Relaxed structures: CaCuO2

A uniaxial stress strained CaCuO2 along [001]. Positive strain is tensile. The atoms and the rest of the lattice relaxed, so that the only stress is the imposed one.

CaCuO2 (Cmmm), +0.5% uniaxial strain along [001], relaxed in r2SCAN:
{"group": "Cmmm", "cell": {"a": 5.39, "b": 11.008, "c": 3.164}, "sites": [["Ca", "4i", 0, 0.1362, 0], ["Cu", "4j", 0, 0.3781, 0.5], ["O", "4f", 0.25, 0.25, 0.5], ["O", "4h", 0.2424, 0, 0.5]]}

CaCuO2 (Cmmm), +0.5% uniaxial strain along [001], relaxed in PBEsol:
{"group": "Cmmm", "cell": {"a": 5.358, "b": 10.97, "c": 3.154}, "sites": [["Ca", "4i", 0, 0.1371, 0], ["Cu", "4j", 0, 0.3785, 0.5], ["O", "4f", 0.25, 0.25, 0.5], ["O", "4h", 0.2405, 0, 0.5]]}

CaCuO2 (Cmmm), +0.5% uniaxial strain along [001], relaxed in HSE06:
{"group": "Cmmm", "cell": {"a": 5.407, "b": 11.006, "c": 3.175}, "sites": [["Ca", "4i", 0, 0.1356, 0], ["Cu", "4j", 0, 0.3786, 0.5], ["O", "4f", 0.25, 0.25, 0.5], ["O", "4h", 0.2419, 0, 0.5]]}

CaCuO2 (Cmmm), +1% uniaxial strain along [001], relaxed in r2SCAN:
{"group": "Cmmm", "cell": {"a": 5.387, "b": 11.006, "c": 3.18}, "sites": [["Ca", "4i", 0, 0.1363, 0], ["Cu", "4j", 0, 0.3781, 0.5], ["O", "4f", 0.25, 0.25, 0.5], ["O", "4h", 0.2422, 0, 0.5]]}

CaCuO2 (Cmmm), +1% uniaxial strain along [001], relaxed in PBEsol:
{"group": "Cmmm", "cell": {"a": 5.355, "b": 10.967, "c": 3.169}, "sites": [["Ca", "4i", 0, 0.1372, 0], ["Cu", "4j", 0, 0.3785, 0.5], ["O", "4f", 0.25, 0.25, 0.5], ["O", "4h", 0.2403, 0, 0.5]]}

CaCuO2 (Cmmm), +1% uniaxial strain along [001], relaxed in HSE06:
{"group": "Cmmm", "cell": {"a": 5.405, "b": 11.004, "c": 3.191}, "sites": [["Ca", "4i", 0, 0.1357, 0], ["Cu", "4j", 0, 0.3786, 0.5], ["O", "4f", 0.25, 0.25, 0.5], ["O", "4h", 0.2418, 0, 0.5]]}

CaCuO2 (Cmmm), +1.5% uniaxial strain along [001], relaxed in r2SCAN:
{"group": "Cmmm", "cell": {"a": 5.385, "b": 11.004, "c": 3.196}, "sites": [["Ca", "4i", 0, 0.1365, 0], ["Cu", "4j", 0, 0.3781, 0.5], ["O", "4f", 0.25, 0.25, 0.5], ["O", "4h", 0.2421, 0, 0.5]]}

CaCuO2 (Cmmm), +1.5% uniaxial strain along [001], relaxed in PBEsol:
{"group": "Cmmm", "cell": {"a": 5.352, "b": 10.965, "c": 3.185}, "sites": [["Ca", "4i", 0, 0.1373, 0], ["Cu", "4j", 0, 0.3785, 0.5], ["O", "4f", 0.25, 0.25, 0.5], ["O", "4h", 0.2402, 0, 0.5]]}

CaCuO2 (Cmmm), +1.5% uniaxial strain along [001], relaxed in HSE06:
{"group": "Cmmm", "cell": {"a": 5.403, "b": 11.003, "c": 3.207}, "sites": [["Ca", "4i", 0, 0.1358, 0], ["Cu", "4j", 0, 0.3786, 0.5], ["O", "4f", 0.25, 0.25, 0.5], ["O", "4h", 0.2417, 0, 0.5]]}

CaCuO2 (Cmmm), +1.5% uniaxial strain along [001], other dimensions held, relaxed in r2SCAN:
{"group": "Cmmm", "cell": {"a": 5.392, "b": 11.01, "c": 3.196}, "sites": [["Ca", "4i", 0, 0.1365, 0], ["Cu", "4j", 0, 0.3781, 0.5], ["O", "4f", 0.25, 0.25, 0.5], ["O", "4h", 0.2423, 0, 0.5]]}

CaCuO2 (Cmmm), +1.5% uniaxial strain along [001], other dimensions held, relaxed in PBEsol:
{"group": "Cmmm", "cell": {"a": 5.36, "b": 10.972, "c": 3.185}, "sites": [["Ca", "4i", 0, 0.1374, 0], ["Cu", "4j", 0, 0.3785, 0.5], ["O", "4f", 0.25, 0.25, 0.5], ["O", "4h", 0.2404, 0, 0.5]]}

CaCuO2 (Cmmm), +1.5% uniaxial strain along [001], other dimensions held, relaxed in HSE06:
{"group": "Cmmm", "cell": {"a": 5.41, "b": 11.008, "c": 3.207}, "sites": [["Ca", "4i", 0, 0.1359, 0], ["Cu", "4j", 0, 0.3786, 0.5], ["O", "4f", 0.25, 0.25, 0.5], ["O", "4h", 0.2419, 0, 0.5]]}
